Relaxed structures: Rh2NiCu2Al5

A uniaxial stress strained Rh2NiCu2Al5 along [010]. Positive strain is tensile. Indices refer to the conventional cell of the ordered crystal (C2/m). The atoms and the rest of the lattice relaxed, so that the only stress is the imposed one.

Rh2NiCu2Al5 (C2/m), -1.6% uniaxial strain along [010], relaxed in PBEsol (VASP):
{"group": "C2/m", "cell": {"a": 11.593, "b": 3.943, "c": 7.013, "beta": 121.87}, "sites": [["Al", "2d", 0, 0.5, 0.5], ["Al", "4i", 0.1138, 0.5, 0.2239], ["Al", "4i", 0.1441, 0, 0.8451], ["Cu", "4i", 0.2482, 0.5, 0.7472], ["Ni", "2a", 0, 0, 0], ["Rh", "4i", 0.1155, 0, 0.4552]]}

Rh2NiCu2Al5 (C2/m), -0.8% uniaxial strain along [010], relaxed in PBEsol (VASP):
{"group": "C2/m", "cell": {"a": 11.574, "b": 3.975, "c": 6.997, "beta": 121.92}, "sites": [["Al", "2d", 0, 0.5, 0.5], ["Al", "4i", 0.114, 0.5, 0.2245], ["Al", "4i", 0.1446, 0, 0.8451], ["Cu", "4i", 0.2482, 0.5, 0.7463], ["Ni", "2a", 0, 0, 0], ["Rh", "4i", 0.115, 0, 0.4551]]}

Rh2NiCu2Al5 (C2/m), +0.8% uniaxial strain along [010], relaxed in PBEsol (VASP):
{"group": "C2/m", "cell": {"a": 11.539, "b": 4.04, "c": 6.97, "beta": 122.04}, "sites": [["Al", "2d", 0, 0.5, 0.5], ["Al", "4i", 0.1144, 0.5, 0.2258], ["Al", "4i", 0.1455, 0, 0.845], ["Cu", "4i", 0.2483, 0.5, 0.7445], ["Ni", "2a", 0, 0, 0], ["Rh", "4i", 0.1143, 0, 0.4549]]}

Rh2NiCu2Al5 (C2/m), +1.6% uniaxial strain along [010], relaxed in PBEsol (VASP):
{"group": "C2/m", "cell": {"a": 11.525, "b": 4.072, "c": 6.957, "beta": 122.11}, "sites": [["Al", "2d", 0, 0.5, 0.5], ["Al", "4i", 0.1147, 0.5, 0.2265], ["Al", "4i", 0.1459, 0, 0.845], ["Cu", "4i", 0.2483, 0.5, 0.7437], ["Ni", "2a", 0, 0, 0], ["Rh", "4i", 0.1139, 0, 0.4548]]}

Rh2NiCu2Al5 (C2/m), +1.6% uniaxial strain along [010], other dimensions held, relaxed in PBEsol (VASP):
{"group": "C2/m", "cell": {"a": 11.556, "b": 4.072, "c": 6.983, "beta": 121.98}, "sites": [["Al", "2d", 0, 0.5, 0.5], ["Al", "4i", 0.1146, 0.5, 0.2266], ["Al", "4i", 0.1455, 0, 0.8447], ["Cu", "4i", 0.2484, 0.5, 0.744], ["Ni", "2a", 0, 0, 0], ["Rh", "4i", 0.1139, 0, 0.4549]]}
